Relaxed structures: HfSiC2

One point defect at a time was put into HfSiC2: C-on-Si antisite (site 2 of 3); Hf vacancy (site 3 of 3). The perfect cell has 36 atoms. Its lattice was held, and the atoms relaxed.

A neutral C-on-Si antisite (site 2 of 3) in HfSiC2 (P3m1), 36-atom cell, relaxed in PBE (VASP):
{"group": "P31m", "cell": {"a": 5.741, "c": 16.705}, "sites": [["C", "1a", 0, 0, 0.2], ["C", "1a", 0, 0, 0.586], ["C", "1a", 0, 0, 0.6802], ["C", "2b", "1/3", "2/3", 0.2023], ["C", "2b", "1/3", "2/3", 0.567], ["C", "3c", 0, 0.33, 0.3876], ["C", "3c", 0, 0.3358, 0.864], ["C", "3c", 0, 0.6672, 0.0148], ["C", "3c", 0, 0.7004, 0.7145], ["Hf", "1a", 0, 0, 0.3317], ["Hf", "2b", "1/3", "2/3", 0.3343], ["Hf", "3c", 0, 0.3242, 0.5189], ["Hf", "3c", 0, 0.6658, 0.1493], ["Si", "2b", "1/3", "2/3", 0.6793], ["Si", "3c", 0, 0.3345, 0.9801], ["Si", "3c", 0, 0.674, 0.829]]}

A neutral Hf vacancy (site 3 of 3) in HfSiC2 (P3m1), 36-atom cell, relaxed in PBE (VASP):
{"group": "P31m", "cell": {"a": 5.741, "c": 16.705}, "sites": [["C", "1a", 0, 0, 0.3775], ["C", "1a", 0, 0, 0.8669], ["C", "2b", "1/3", "2/3", 0.3835], ["C", "2b", "1/3", "2/3", 0.8675], ["C", "3c", 0, 0.3322, 0.7198], ["C", "3c", 0, 0.333, 0.015], ["C", "3c", 0, 0.6511, 0.5727], ["C", "3c", 0, 0.6661, 0.1987], ["Hf", "2b", "1/3", "2/3", 0.5119], ["Hf", "3c", 0, 0.3328, 0.1487], ["Hf", "3c", 0, 0.6673, 0.33], ["Si", "1a", 0, 0, 0.9825], ["Si", "2b", "1/3", "2/3", 0.9824], ["Si", "3c", 0, 0.3345, 0.8337], ["Si", "3c", 0, 0.6685, 0.6832]]}
